Crystal record: AgVS2 (P63/mmc)

This crystal was built from AgNiS2 (P63/mmc) by replacing Ni by Mn, then replacing Mn by V.

How was it computed?
Structure relaxed by PBEsol in the program VASP. Relaxed separately: the machine-learned potential MACE-MPA-0 and r2SCAN (VASP).

Computing times, on virtual CPUs of a shared Intel Xeon server
Method | k-points | One run
PBEsol (VASP) | 13×13×3 | not given
r2SCAN (VASP) | 13×13×3 | not given
rMS-RPBEl (VASP) | 13×13×3 | not given
HSE06 (VASP) | 8×8×2 | not given
MACE-MPA-0 | n/a | under 1 s on 1 CPU
PBEsol+DMFT (w2dynamics) | 14×14×2 | 6.8 min on 8 CPUs
One run is the wall time to compute the 8-atom cell from scratch, at fixed geometry with those k-points, plus any analysis of its bands, orbitals and charges, which differs between methods. DMFT's k-points and times are for primitive cells, which can have fewer atoms, and one run covers its bands and all the iterations of its loop.

A machine-learned potential finds that this structure, once disturbed, distorts and gains at least 33 meV per atom. The formation energy's elemental references include the S8 molecule. Optical values are for the mean permittivity over polarisations, from direct transitions, broadened by 0.1 eV or more, and lack excitons, local fields and phonons. They have a k-mesh of their own (20×20×4), which can leave them a few per cent off. Free electrons have Gaussian fillings of 0.2 eV here, and an assumed damping of 0.1 eV. In tests on known metals, the reflectance of orange or red light was typically 5 points off, but up to 30 in coloured ones such as copper and gold.

Where are the atoms?
The crystal is hexagonal (P63/mmc). Its primitive cell in JSON:
{"lattice_angstrom": [[1.565, -2.7106, 0.0], [1.565, 2.7106, 0.0], [0.0, 0.0, 15.4372]], "species": ["S", "S", "S", "S", "V", "V", "Ag", "Ag"], "fractional": [[0.3333, 0.6667, 0.0946], [0.6667, 0.3333, 0.9054], [0.6667, 0.3333, 0.5946], [0.3333, 0.6667, 0.4054], [0.0, 0.0, 0.0], [0.0, 0.0, 0.5], [0.3333, 0.6667, 0.25], [0.6667, 0.3333, 0.75]]}

What is known of its stability?
At 0 K, MACE-MPA-0 finds it unstable, with imaginary vibration in a supercell of 32 atoms (down to 124i cm⁻¹).

What does the calculation predict?
Method | Formation energy (eV/atom) | Volume per atom (Å³) | Reflectance at 589 nm (%) | Refractive index at 589 nm
PBEsol | −0.683 | 16.37 | 44.2 | 2.48
MACE-MPA-0 | −0.624 | 17.44 | n/a | n/a
r2SCAN | −0.723 | 17.35 | 33.5 | 2.43

It has no band gap in PBEsol, and the states at the Fermi level are mainly V d. Dynamical mean-field theory (PBEsol+DMFT in w2dynamics; U = 4.9 eV and J = 0.64 eV on V d; a static U of 3 eV on S p) describes the paramagnet at 600 K. Such results depend on U and J, and some true Mott insulators stay metals. The paramagnet is a Fermi liquid. It has a mass enhancement of 1.3 and no large unscreened d moment.